Relaxed structures: ScCoFeGe2

Biaxial strain was applied to ScCoFeGe2 in the (001) plane. Positive strain is tensile. The atoms and the rest of the lattice relaxed, so that the only stress is the imposed one.

ScCoFeGe2 (I-4m2), relaxed in LDA (GPAW):
{"group": "I-4m2", "cell": {"a": 3.823, "c": 9.649}, "sites": [["Co", "2d", 0, 0.5, 0.75], ["Fe", "2c", 0, 0.5, 0.25], ["Ge", "4e", 0, 0, 0.374], ["Sc", "2a", 0, 0, 0]]}

ScCoFeGe2 (I-4m2), relaxed in rMS-RPBEl (VASP):
{"group": "I-4m2", "cell": {"a": 3.903, "c": 9.687}, "sites": [["Co", "2d", 0, 0.5, 0.75], ["Fe", "2c", 0, 0.5, 0.25], ["Ge", "4e", 0, 0, 0.3719], ["Sc", "2a", 0, 0, 0]]}

ScCoFeGe2 (I-4m2), -0.75% biaxial strain in the (001) plane, relaxed in r2SCAN (our DFT code):
{"group": "I-4m2", "cell": {"a": 3.857, "c": 9.771}, "sites": [["Co", "2d", 0, 0.5, 0.75], ["Fe", "2c", 0, 0.5, 0.25], ["Ge", "4e", 0, 0, 0.3736], ["Sc", "2a", 0, 0, 0]]}

ScCoFeGe2 (I-4m2), -0.75% biaxial strain in the (001) plane, relaxed in PBEsol (our DFT code):
{"group": "I-4m2", "cell": {"a": 3.828, "c": 9.789}, "sites": [["Co", "2d", 0, 0.5, 0.75], ["Fe", "2c", 0, 0.5, 0.25], ["Ge", "4e", 0, 0, 0.3749], ["Sc", "2a", 0, 0, 0]]}

ScCoFeGe2 (I-4m2), -0.75% biaxial strain in the (001) plane, relaxed in LDA (GPAW):
{"group": "I-4m2", "cell": {"a": 3.795, "c": 9.719}, "sites": [["Co", "2d", 0, 0.5, 0.75], ["Fe", "2c", 0, 0.5, 0.25], ["Ge", "4e", 0, 0, 0.3749], ["Sc", "2a", 0, 0, 0]]}

ScCoFeGe2 (I-4m2), -0.75% biaxial strain in the (001) plane, relaxed in r2SCAN+rVV10 (our DFT code):
{"group": "I-4m2", "cell": {"a": 3.844, "c": 9.751}, "sites": [["Co", "2d", 0, 0.5, 0.75], ["Fe", "2c", 0, 0.5, 0.25], ["Ge", "4e", 0, 0, 0.374], ["Sc", "2a", 0, 0, 0]]}

ScCoFeGe2 (I-4m2), -0.75% biaxial strain in the (001) plane, relaxed in rMS-RPBEl (VASP):
{"group": "I-4m2", "cell": {"a": 3.873, "c": 9.753}, "sites": [["Co", "2d", 0, 0.5, 0.75], ["Fe", "2c", 0, 0.5, 0.25], ["Ge", "4e", 0, 0, 0.373], ["Sc", "2a", 0, 0, 0]]}

ScCoFeGe2 (I-4m2), -0.75% biaxial strain in the (001) plane, relaxed in HSE06 (our DFT code):
{"group": "I-4m2", "cell": {"a": 3.887, "c": 9.555}, "sites": [["Co", "2d", 0, 0.5, 0.75], ["Fe", "2c", 0, 0.5, 0.25], ["Ge", "4e", 0, 0, 0.37], ["Sc", "2a", 0, 0, 0]]}

ScCoFeGe2 (I-4m2), -1.5% biaxial strain in the (001) plane, relaxed in r2SCAN (our DFT code):
{"group": "I-4m2", "cell": {"a": 3.828, "c": 9.836}, "sites": [["Co", "2d", 0, 0.5, 0.75], ["Fe", "2c", 0, 0.5, 0.25], ["Ge", "4e", 0, 0, 0.3744], ["Sc", "2a", 0, 0, 0]]}

ScCoFeGe2 (I-4m2), -1.5% biaxial strain in the (001) plane, relaxed in PBEsol (our DFT code):
{"group": "I-4m2", "cell": {"a": 3.799, "c": 9.863}, "sites": [["Co", "2d", 0, 0.5, 0.75], ["Fe", "2c", 0, 0.5, 0.25], ["Ge", "4e", 0, 0, 0.3758], ["Sc", "2a", 0, 0, 0]]}

ScCoFeGe2 (I-4m2), -1.5% biaxial strain in the (001) plane, relaxed in LDA (GPAW):
{"group": "I-4m2", "cell": {"a": 3.766, "c": 9.795}, "sites": [["Co", "2d", 0, 0.5, 0.75], ["Fe", "2c", 0, 0.5, 0.25], ["Ge", "4e", 0, 0, 0.3759], ["Sc", "2a", 0, 0, 0]]}

ScCoFeGe2 (I-4m2), -1.5% biaxial strain in the (001) plane, relaxed in r2SCAN+rVV10 (our DFT code):
{"group": "I-4m2", "cell": {"a": 3.815, "c": 9.817}, "sites": [["Co", "2d", 0, 0.5, 0.75], ["Fe", "2c", 0, 0.5, 0.25], ["Ge", "4e", 0, 0, 0.3748], ["Sc", "2a", 0, 0, 0]]}

ScCoFeGe2 (I-4m2), -1.5% biaxial strain in the (001) plane, relaxed in rMS-RPBEl (VASP):
{"group": "I-4m2", "cell": {"a": 3.844, "c": 9.815}, "sites": [["Co", "2d", 0, 0.5, 0.75], ["Fe", "2c", 0, 0.5, 0.25], ["Ge", "4e", 0, 0, 0.3737], ["Sc", "2a", 0, 0, 0]]}

ScCoFeGe2 (I-4m2), -1.5% biaxial strain in the (001) plane, relaxed in HSE06 (our DFT code):
{"group": "I-4m2", "cell": {"a": 3.857, "c": 9.613}, "sites": [["Co", "2d", 0, 0.5, 0.75], ["Fe", "2c", 0, 0.5, 0.25], ["Ge", "4e", 0, 0, 0.3709], ["Sc", "2a", 0, 0, 0]]}

ScCoFeGe2 (I-4m2), -2.25% biaxial strain in the (001) plane, relaxed in r2SCAN (our DFT code):
{"group": "I-4m2", "cell": {"a": 3.799, "c": 9.905}, "sites": [["Co", "2d", 0, 0.5, 0.75], ["Fe", "2c", 0, 0.5, 0.25], ["Ge", "4e", 0, 0, 0.3752], ["Sc", "2a", 0, 0, 0]]}

ScCoFeGe2 (I-4m2), -2.25% biaxial strain in the (001) plane, relaxed in PBEsol (our DFT code):
{"group": "I-4m2", "cell": {"a": 3.77, "c": 9.941}, "sites": [["Co", "2d", 0, 0.5, 0.75], ["Fe", "2c", 0, 0.5, 0.25], ["Ge", "4e", 0, 0, 0.3767], ["Sc", "2a", 0, 0, 0]]}

ScCoFeGe2 (I-4m2), -2.25% biaxial strain in the (001) plane, relaxed in LDA (GPAW):
{"group": "I-4m2", "cell": {"a": 3.737, "c": 9.875}, "sites": [["Co", "2d", 0, 0.5, 0.75], ["Fe", "2c", 0, 0.5, 0.25], ["Ge", "4e", 0, 0, 0.3768], ["Sc", "2a", 0, 0, 0]]}

ScCoFeGe2 (I-4m2), -2.25% biaxial strain in the (001) plane, relaxed in r2SCAN+rVV10 (our DFT code):
{"group": "I-4m2", "cell": {"a": 3.786, "c": 9.887}, "sites": [["Co", "2d", 0, 0.5, 0.75], ["Fe", "2c", 0, 0.5, 0.25], ["Ge", "4e", 0, 0, 0.3756], ["Sc", "2a", 0, 0, 0]]}

ScCoFeGe2 (I-4m2), -2.25% biaxial strain in the (001) plane, relaxed in rMS-RPBEl (VASP):
{"group": "I-4m2", "cell": {"a": 3.815, "c": 9.878}, "sites": [["Co", "2d", 0, 0.5, 0.75], ["Fe", "2c", 0, 0.5, 0.25], ["Ge", "4e", 0, 0, 0.3743], ["Sc", "2a", 0, 0, 0]]}

ScCoFeGe2 (I-4m2), -2.25% biaxial strain in the (001) plane, relaxed in HSE06 (our DFT code):
{"group": "I-4m2", "cell": {"a": 3.828, "c": 9.673}, "sites": [["Co", "2d", 0, 0.5, 0.75], ["Fe", "2c", 0, 0.5, 0.25], ["Ge", "4e", 0, 0, 0.3717], ["Sc", "2a", 0, 0, 0]]}

ScCoFeGe2 (I-4m2), -2.25% biaxial strain in the (001) plane, other dimensions held, relaxed in r2SCAN (our DFT code):
{"group": "I-4m2", "cell": {"a": 3.799, "c": 9.71}, "sites": [["Co", "2d", 0, 0.5, 0.75], ["Fe", "2c", 0, 0.5, 0.25], ["Ge", "4e", 0, 0, 0.3751], ["Sc", "2a", 0, 0, 0]]}

ScCoFeGe2 (I-4m2), -2.25% biaxial strain in the (001) plane, other dimensions held, relaxed in PBEsol (our DFT code):
{"group": "I-4m2", "cell": {"a": 3.77, "c": 9.721}, "sites": [["Co", "2d", 0, 0.5, 0.75], ["Fe", "2c", 0, 0.5, 0.25], ["Ge", "4e", 0, 0, 0.3764], ["Sc", "2a", 0, 0, 0]]}

ScCoFeGe2 (I-4m2), -2.25% biaxial strain in the (001) plane, other dimensions held, relaxed in LDA (GPAW):
{"group": "I-4m2", "cell": {"a": 3.737, "c": 9.648}, "sites": [["Co", "2d", 0, 0.5, 0.75], ["Fe", "2c", 0, 0.5, 0.25], ["Ge", "4e", 0, 0, 0.3765], ["Sc", "2a", 0, 0, 0]]}

ScCoFeGe2 (I-4m2), -2.25% biaxial strain in the (001) plane, other dimensions held, relaxed in r2SCAN+rVV10 (our DFT code):
{"group": "I-4m2", "cell": {"a": 3.786, "c": 9.689}, "sites": [["Co", "2d", 0, 0.5, 0.75], ["Fe", "2c", 0, 0.5, 0.25], ["Ge", "4e", 0, 0, 0.3754], ["Sc", "2a", 0, 0, 0]]}

ScCoFeGe2 (I-4m2), -2.25% biaxial strain in the (001) plane, other dimensions held, relaxed in rMS-RPBEl (VASP):
{"group": "I-4m2", "cell": {"a": 3.815, "c": 9.688}, "sites": [["Co", "2d", 0, 0.5, 0.75], ["Fe", "2c", 0, 0.5, 0.25], ["Ge", "4e", 0, 0, 0.3744], ["Sc", "2a", 0, 0, 0]]}

ScCoFeGe2 (I-4m2), -2.25% biaxial strain in the (001) plane, other dimensions held, relaxed in HSE06 (our DFT code):
{"group": "I-4m2", "cell": {"a": 3.828, "c": 9.499}, "sites": [["Co", "2d", 0, 0.5, 0.75], ["Fe", "2c", 0, 0.5, 0.25], ["Ge", "4e", 0, 0, 0.3716], ["Sc", "2a", 0, 0, 0]]}
